Relaxed structures: Ga5NPAs3

The P and As atoms of Ga5NPAs3 were arranged in different patterns on the sites that they share. All patterns used one cell of 20 atoms with 8 of these sites, and the atoms and the lattice relaxed.

Ga5NPAs3 (P1), Cm order with 42% unlike pairs, relaxed in HSE06 (VASP):
20
Lattice="-6.3271 1.9135 0.0328 0.0004 7.6553 -0.0003 -1.6835 -1.9136 -8.077" pbc="T T T"
Ga -1.701 1.914 -8.024
Ga -1.701 5.742 -8.024
As -7.422 1.914 -6.657
As -7.422 5.741 -6.658
Ga -5.004 1.913 -6.55
Ga -5.004 5.741 -6.55
As -4.53 0 -5.161
As -4.529 3.827 -5.161
Ga -2.171 -0.001 -4.488
Ga -2.171 3.827 -4.488
N -1.73 1.914 -3.587
N -1.73 5.742 -3.587
Ga -6.108 3.827 -3.255
Ga -6.108 7.655 -3.255
As -5.22 1.914 -2.06
As -5.22 5.741 -2.06
Ga -2.734 1.914 -1.889
Ga -2.734 5.742 -1.889
P -2.271 3.828 -0.578
P -2.271 7.656 -0.579

Ga5NPAs3 (started in P1), Cm order with 42% unlike pairs, relaxed in PBEsol (VASP) (doubtful: it relaxed to a cell whose proportions differ from the given one's by over 8%):
{"group": "Cm", "cell": {"a": 12.629, "b": 3.82, "c": 9.326, "beta": 120.16}, "sites": [["As", "2a", 0.1099, 0.5, 0.1728], ["As", "2a", 0.4069, 0, 0.3591], ["As", "2a", 0.493, 0.5, 0.7417], ["Ga", "2a", 0.001, 0, 0.0067], ["Ga", "2a", 0.1251, 0.5, 0.4454], ["Ga", "2a", 0.1976, 0, 0.7645], ["Ga", "2a", 0.306, 0.5, 0.1857], ["Ga", "2a", 0.3675, 0, 0.5929], ["N", "2a", 0.1996, 0, 0.5548], ["P", "2a", 0.2936, 0.5, 0.9264]]}

Ga5NPAs3 (P1), Cm order with 42% unlike pairs, relaxed in r2SCAN (VASP):
20
Lattice="-6.3224 1.9146 0.0356 0.0002 7.6589 0 -1.6786 -1.9148 -8.0642" pbc="T T T"
Ga -1.697 1.913 -8.011
Ga -1.697 5.743 -8.011
As -7.415 1.913 -6.646
As -7.415 5.743 -6.646
Ga -5 1.919 -6.539
Ga -4.999 5.748 -6.539
As -4.524 0.003 -5.155
As -4.524 3.832 -5.155
Ga -2.168 -0.004 -4.482
Ga -2.168 3.826 -4.482
N -1.728 1.914 -3.582
N -1.728 5.743 -3.582
Ga -6.095 3.828 -3.248
Ga -6.095 7.657 -3.248
As -5.215 1.913 -2.054
As -5.215 5.743 -2.054
Ga -2.733 1.916 -1.878
Ga -2.733 5.745 -1.878
P -2.269 3.831 -0.574
P -2.269 7.66 -0.574

Ga5NPAs3 (P1), P1 order with 45% unlike pairs, relaxed in PBEsol (VASP) (doubtful: it relaxed to a cell whose proportions differ from the given one's by over 8%):
20
Lattice="-6.3051 1.9111 0.0382 -0.0003 7.6435 -0.0004 -1.6704 -1.9104 -8.065" pbc="T T T"
Ga -7.902 3.833 -8.02
Ga -1.691 5.72 -8.026
As -7.401 1.908 -6.656
As -7.375 5.736 -6.64
Ga -4.998 1.896 -6.456
Ga -4.963 5.747 -6.55
As -4.505 -0.025 -5.097
As -4.512 3.844 -5.129
Ga -2.134 0.009 -4.478
Ga -2.155 3.815 -4.471
N -1.703 1.917 -3.592
N -1.733 5.727 -3.595
Ga -6.067 3.867 -3.215
Ga -6.103 7.602 -3.207
As -5.205 1.905 -2.067
P -5.214 5.743 -2.066
Ga -2.732 1.878 -1.914
Ga -2.808 5.766 -1.938
As -2.27 3.833 -0.569
P -2.274 7.632 -0.597

Ga5NPAs3 (P1), P1 order with 45% unlike pairs, relaxed in r2SCAN (VASP):
20
Lattice="-6.3126 1.9154 0.0373 0 7.6619 -0.0006 -1.6736 -1.9148 -8.0727" pbc="T T T"
Ga -7.92 3.841 -8.028
Ga -1.694 5.737 -8.031
As -7.408 1.914 -6.67
As -7.387 5.749 -6.658
Ga -5.007 1.903 -6.461
Ga -4.977 5.76 -6.549
As -4.511 -0.021 -5.113
As -4.518 3.853 -5.14
Ga -2.141 0.009 -4.499
Ga -2.161 3.82 -4.493
N -1.704 1.921 -3.593
N -1.73 5.741 -3.597
Ga -6.063 3.874 -3.215
Ga -6.096 7.621 -3.209
As -5.216 1.909 -2.065
P -5.222 5.756 -2.065
Ga -2.739 1.883 -1.906
Ga -2.807 5.779 -1.93
As -2.276 3.841 -0.567
P -2.277 7.652 -0.59

Ga5NPAs3 (P1), P1 order with 40% unlike pairs, relaxed in HSE06 (VASP):
20
Lattice="-6.3179 1.914 0.0332 0.0009 7.6593 -0.001 -1.6804 -1.914 -8.0881" pbc="T T T"
Ga -7.958 3.825 -7.982
As -7.41 1.891 -6.675
As -7.4 5.767 -6.68
Ga -5.009 1.912 -6.494
Ga -4.985 5.747 -6.547
As -4.519 -0.007 -5.136
As -4.524 3.837 -5.134
Ga -2.16 -0.005 -4.508
Ga -2.153 3.839 -4.499
N -1.727 1.887 -3.597
N -1.714 5.772 -3.603
Ga -6.098 3.795 -3.216
Ga -6.093 7.692 -3.231
P -5.233 1.907 -2.082
As -5.218 5.751 -2.064
Ga -2.805 1.874 -1.935
Ga -2.743 5.786 -1.925
As -2.281 3.823 -0.584
P -2.271 7.667 -0.585
Ga -6.308 1.918 0.013

Ga5NPAs3 (P1), P1 order with 40% unlike pairs, relaxed in PBEsol (VASP) (doubtful: it relaxed to a cell whose proportions differ from the given one's by over 8%):
20
Lattice="-6.3049 1.9104 0.0373 0.0013 7.646 -0.0006 -1.6718 -1.9111 -8.0668" pbc="T T T"
Ga -7.935 3.818 -7.955
As -7.383 5.758 -6.652
As -7.393 1.884 -6.648
Ga -4.992 1.909 -6.478
Ga -4.968 5.736 -6.534
As -4.507 -0.009 -5.117
As -4.51 3.831 -5.114
Ga -2.15 -0.005 -4.483
Ga -2.14 3.831 -4.468
N -1.725 1.882 -3.591
N -1.711 5.763 -3.597
Ga -6.087 3.786 -3.205
Ga -6.081 7.68 -3.221
P -5.218 1.902 -2.078
As -5.203 5.741 -2.057
Ga -2.803 1.868 -1.933
Ga -2.737 5.78 -1.921
As -2.276 3.815 -0.586
P -2.265 7.655 -0.585
Ga -6.294 1.914 0.012

Ga5NPAs3 (P1), P1 order with 40% unlike pairs, relaxed in r2SCAN (VASP):
20
Lattice="-6.3122 1.9151 0.0362 0.0005 7.6624 -0.0007 -1.6751 -1.915 -8.0754" pbc="T T T"
Ga -7.947 3.826 -7.966
As -7.402 1.892 -6.663
As -7.394 5.77 -6.671
Ga -5.002 1.912 -6.482
Ga -4.982 5.752 -6.536
As -4.513 -0.007 -5.129
As -4.517 3.839 -5.129
Ga -2.156 -0.008 -4.502
Ga -2.148 3.844 -4.494
N -1.724 1.887 -3.594
N -1.711 5.773 -3.597
Ga -6.084 3.795 -3.209
Ga -6.077 7.694 -3.22
P -5.228 1.908 -2.075
As -5.211 5.751 -2.056
Ga -2.805 1.876 -1.927
Ga -2.742 5.787 -1.912
As -2.279 3.823 -0.579
P -2.27 7.672 -0.581
Ga -6.305 1.922 0.016

Ga5NPAs3 (P1), Cm order with 37% unlike pairs, relaxed in HSE06 (VASP):
20
Lattice="-6.312 1.914 0.031 0.0004 7.6572 -0.0003 -1.6818 -1.9141 -8.0963" pbc="T T T"
Ga -7.931 0 -8.016
Ga -7.931 3.829 -8.016
As -7.386 1.915 -6.658
As -7.385 5.743 -6.658
Ga -4.983 1.914 -6.422
Ga -4.982 5.743 -6.422
P -4.524 0 -5.136
P -4.524 3.829 -5.137
Ga -2.222 -0.001 -4.531
Ga -2.222 3.827 -4.531
N -1.742 1.915 -3.648
N -1.742 5.743 -3.648
Ga -6.098 3.828 -3.313
Ga -6.097 7.657 -3.313
As -5.218 1.914 -2.11
As -5.218 5.743 -2.11
Ga -2.745 1.914 -1.953
Ga -2.745 5.743 -1.953
As -2.274 3.829 -0.541
As -2.274 7.657 -0.541

Ga5NPAs3 (started in P1), Cm order with 37% unlike pairs, relaxed in PBEsol (VASP) (doubtful: it relaxed to a cell whose proportions differ from the given one's by over 8%):
{"group": "Cm", "cell": {"a": 12.598, "b": 3.822, "c": 9.336, "beta": 120.01}, "sites": [["As", "2a", 0.01, 0, 0.2641], ["As", "2a", 0.2052, 0, 0.0681], ["As", "2a", 0.3877, 0, 0.8252], ["Ga", "2a", 0.1351, 0.5, 0.4135], ["Ga", "2a", 0.1859, 0, 0.7949], ["Ga", "2a", 0.3067, 0.5, 0.2433], ["Ga", "2a", 0.3811, 0, 0.559], ["Ga", "2a", 0.4924, 0.5, 0.9939], ["N", "2a", 0.3041, 0.5, 0.4521], ["P", "2a", 0.0916, 0.5, 0.6359]]}

Ga5NPAs3 (P1), Cm order with 37% unlike pairs, relaxed in r2SCAN (VASP):
20
Lattice="-6.3063 1.9147 0.0333 0.0009 7.6619 0 -1.6775 -1.9156 -8.0818" pbc="T T T"
Ga -7.922 0.002 -7.998
Ga -7.921 3.833 -7.998
As -7.378 1.917 -6.646
As -7.377 5.748 -6.646
Ga -4.977 1.913 -6.408
Ga -4.976 5.744 -6.408
P -4.518 -0.003 -5.13
P -4.517 3.828 -5.13
Ga -2.22 -0.005 -4.523
Ga -2.219 3.826 -4.523
N -1.739 1.915 -3.643
N -1.739 5.746 -3.643
Ga -6.082 3.829 -3.306
Ga -6.082 7.66 -3.306
As -5.214 1.914 -2.104
As -5.213 5.745 -2.104
Ga -2.745 1.919 -1.942
Ga -2.744 5.75 -1.942
As -2.272 3.833 -0.537
As -2.272 7.664 -0.537
